Relaxed structures: Ti2NiB2

In Ti2NiB2, one Ni atom in 8 was replaced by Mn, Cu or Pd. All runs used one cell of 40 atoms, in which the atoms and the lattice relaxed.

Ti2NiB2 (P4/mbm), relaxed in r2SCAN+rVV10:
{"group": "P4/mbm", "cell": {"a": 5.493, "c": 3.409}, "sites": [["B", "4h", 0.1178, 0.3822, 0.5], ["Ni", "2b", 0, 0, 0.5], ["Ti", "4g", 0.1757, 0.6757, 0]]}

Mn substituting for Ni in Ti2NiB2 (P4/mbm), 1 in 8, relaxed in r2SCAN:
{"group": "I4/m", "cell": {"a": 7.874, "c": 13.365}, "sites": [["B", "8h", 0.1336, 0.2442, 0], ["B", "8h", 0.1369, 0.2549, 0.5], ["B", "16i", 0.1347, 0.2507, 0.2506], ["Mn", "2b", 0, 0, 0.5], ["Ni", "2a", 0, 0, 0], ["Ni", "4c", 0, 0.5, 0], ["Ni", "4d", 0, 0.5, 0.25], ["Ni", "4e", 0, 0, 0.2579], ["Ti", "16i", 0.0729, 0.7519, 0.1267], ["Ti", "16i", 0.0742, 0.7498, 0.3784]]}

Mn substituting for Ni in Ti2NiB2 (P4/mbm), 1 in 8, relaxed in PBEsol:
{"group": "I4/m", "cell": {"a": 7.837, "c": 13.265}, "sites": [["B", "8h", 0.1333, 0.2448, 0], ["B", "8h", 0.1363, 0.2538, 0.5], ["B", "16i", 0.1345, 0.2506, 0.2506], ["Mn", "2b", 0, 0, 0.5], ["Ni", "2a", 0, 0, 0], ["Ni", "4c", 0, 0.5, 0], ["Ni", "4d", 0, 0.5, 0.25], ["Ni", "4e", 0, 0, 0.2569], ["Ti", "16i", 0.0731, 0.7517, 0.1266], ["Ti", "16i", 0.0743, 0.7499, 0.3781]]}

Mn substituting for Ni in Ti2NiB2 (P4/mbm), 1 in 8, relaxed in r2SCAN+rVV10:
{"group": "I4/m", "cell": {"a": 7.862, "c": 13.335}, "sites": [["B", "8h", 0.1334, 0.2442, 0], ["B", "8h", 0.1368, 0.2549, 0.5], ["B", "16i", 0.1346, 0.2507, 0.2506], ["Mn", "2b", 0, 0, 0.5], ["Ni", "2a", 0, 0, 0], ["Ni", "4c", 0, 0.5, 0], ["Ni", "4d", 0, 0.5, 0.25], ["Ni", "4e", 0, 0, 0.258], ["Ti", "16i", 0.0729, 0.752, 0.1267], ["Ti", "16i", 0.0741, 0.7497, 0.3783]]}

Cu substituting for Ni in Ti2NiB2 (P4/mbm), 1 in 8, relaxed in r2SCAN:
{"group": "I4/m", "cell": {"a": 7.835, "c": 13.546}, "sites": [["B", "8h", 0.134, 0.2464, 0], ["B", "8h", 0.1354, 0.2578, 0.5], ["B", "16i", 0.1331, 0.2502, 0.25], ["Cu", "2b", 0, 0, 0.5], ["Ni", "2a", 0, 0, 0], ["Ni", "4c", 0, 0.5, 0], ["Ni", "4d", 0, 0.5, 0.25], ["Ni", "4e", 0, 0, 0.253], ["Ti", "16i", 0.0739, 0.7508, 0.1249], ["Ti", "16i", 0.0748, 0.749, 0.3754]]}

Cu substituting for Ni in Ti2NiB2 (P4/mbm), 1 in 8, relaxed in PBEsol:
{"group": "I4/m", "cell": {"a": 7.8, "c": 13.437}, "sites": [["B", "8h", 0.1337, 0.2468, 0], ["B", "8h", 0.1351, 0.2573, 0.5], ["B", "16i", 0.133, 0.2501, 0.25], ["Cu", "2b", 0, 0, 0.5], ["Ni", "2a", 0, 0, 0], ["Ni", "4c", 0, 0.5, 0], ["Ni", "4d", 0, 0.5, 0.25], ["Ni", "4e", 0, 0, 0.2529], ["Ti", "16i", 0.074, 0.7508, 0.125], ["Ti", "16i", 0.0751, 0.7491, 0.3754]]}

Cu substituting for Ni in Ti2NiB2 (P4/mbm), 1 in 8, relaxed in r2SCAN+rVV10:
{"group": "I4/m", "cell": {"a": 7.817, "c": 13.528}, "sites": [["B", "8h", 0.1337, 0.2466, 0], ["B", "8h", 0.1351, 0.2575, 0.5], ["B", "16i", 0.1329, 0.2501, 0.25], ["Cu", "2b", 0, 0, 0.5], ["Ni", "2a", 0, 0, 0], ["Ni", "4c", 0, 0.5, 0], ["Ni", "4d", 0, 0.5, 0.25], ["Ni", "4e", 0, 0, 0.2528], ["Ti", "16i", 0.0739, 0.7508, 0.1249], ["Ti", "16i", 0.0747, 0.7491, 0.3754]]}

Pd substituting for Ni in Ti2NiB2 (P4/mbm), 1 in 8, relaxed in r2SCAN:
{"group": "I4/m", "cell": {"a": 7.829, "c": 13.659}, "sites": [["B", "8h", 0.1316, 0.2479, 0], ["B", "8h", 0.1357, 0.2574, 0.5], ["B", "16i", 0.1328, 0.2495, 0.2505], ["Ni", "2a", 0, 0, 0], ["Ni", "4c", 0, 0.5, 0], ["Ni", "4d", 0, 0.5, 0.25], ["Ni", "4e", 0, 0, 0.2517], ["Pd", "2b", 0, 0, 0.5], ["Ti", "16i", 0.0742, 0.7517, 0.1257], ["Ti", "16i", 0.0752, 0.7456, 0.3739]]}

Pd substituting for Ni in Ti2NiB2 (P4/mbm), 1 in 8, relaxed in PBEsol:
{"group": "I4/m", "cell": {"a": 7.803, "c": 13.516}, "sites": [["B", "8h", 0.1315, 0.2479, 0], ["B", "8h", 0.1357, 0.257, 0.5], ["B", "16i", 0.1329, 0.2496, 0.2506], ["Ni", "2a", 0, 0, 0], ["Ni", "4c", 0, 0.5, 0], ["Ni", "4d", 0, 0.5, 0.25], ["Ni", "4e", 0, 0, 0.2521], ["Pd", "2b", 0, 0, 0.5], ["Ti", "16i", 0.0743, 0.7519, 0.1258], ["Ti", "16i", 0.0755, 0.7456, 0.3739]]}

Pd substituting for Ni in Ti2NiB2 (P4/mbm), 1 in 8, relaxed in r2SCAN+rVV10:
{"group": "I4/m", "cell": {"a": 7.814, "c": 13.635}, "sites": [["B", "8h", 0.1314, 0.2479, 0], ["B", "8h", 0.1355, 0.2574, 0.5], ["B", "16i", 0.1327, 0.2495, 0.2505], ["Ni", "2a", 0, 0, 0], ["Ni", "4c", 0, 0.5, 0], ["Ni", "4d", 0, 0.5, 0.25], ["Ni", "4e", 0, 0, 0.2519], ["Pd", "2b", 0, 0, 0.5], ["Ti", "16i", 0.0741, 0.7518, 0.1258], ["Ti", "16i", 0.0751, 0.7456, 0.3739]]}
